Trigonal Hf3Zr3PtPd from first principles

This crystal was modelled from Zr6PtPd (Pm-3) by making a 1 + 1 superlattice of Zr and Hf (111) planes.

The geometry is from r2SCAN (our DFT code, 500 eV cutoff) under symmetry constraints. Values from the hybrid HSE06 (our DFT code), PBEsol (our DFT code) and the machine-learned potential PET-OMat-S follow a separate relaxation.

Computing times, on virtual CPUs of a shared AMD EPYC server
Method | k-points | One run
r2SCAN (our DFT code) | 7×7×7 | 2.3 min on 1 CPU
r2SCAN (VASP) | 7×7×7 | not given
PBEsol (our DFT code) | 7×7×7 | 98 s on 1 CPU
r2SCAN-L (VASP) | 7×7×7 | not given
r2SCAN+rVV10 (VASP) | 7×7×7 | not given
HSE06 (our DFT code) | 7×7×7 | 84 s on 12 CPUs
HSE12s (our DFT code) | 7×7×7 | 93 s on 12 CPUs
PET-OMat-S | n/a | under 1 s on 1 CPU
PBEsol+DMFT (w2dynamics) | 6×6×6 | not given
One run is the wall time to compute the 8-atom cell from scratch, at fixed geometry with those k-points, plus any analysis of its bands, orbitals and charges, which differs between methods. DMFT's k-points and times are for primitive cells, which can have fewer atoms, and one run covers its bands and all the iterations of its loop.

HSE06 tends to make a metal's bands too wide and its moments too large, so a GGA is often nearer to measurement. The density of states is a broadened average over interpolated bands, and can be 20% or more from the value at the Fermi level itself.

The crystal is trigonal (R3). Its primitive cell in extended XYZ format, in Å:
8
Lattice="3.8382 2.216 3.13 3.8382 -2.216 -3.13 0 4.432 -3.13" pbc="T T T"
Hf 4.784 3.873 -3.905
Hf 1.931 2.206 -3.905
Hf 4.8 0.569 -3.905
Zr 2.884 4.972 -2.356
Zr 1.929 0.011 -2.356
Zr 6.702 1.665 -2.356
Pd 3.838 2.216 -6.248
Pt 3.838 2.216 -1.574

Property | r2SCAN | HSE06 | PBEsol | PET-OMat-S
Formation energy (eV/atom) | −0.428 | −0.437 | −0.436 | −0.417
Volume per atom (Å³) | 19.97 | 20.03 | 19.39 | 20.17
Bulk modulus (GPa) | n/a | n/a | n/a | 121
Density of states within 0.4 eV of E_F (states/eV per atom) | 1.03 | 0.80 | 1.08 | n/a

It has no band gap in r2SCAN, and the states at the Fermi level are mainly Zr d and Hf d. It has none in HSE06 or HSE12s either. Dynamical mean-field theory (PBEsol+DMFT in w2dynamics; U = 5.1 eV and J = 0.7 eV on Pd d) describes the paramagnet at 600 K. Such results depend on U and J. The paramagnet is a Fermi liquid. It has a mass enhancement of 1.0 and no large unscreened d moment.

At 0 K, PET-OMat-S finds a vibration that is very soft or unstable.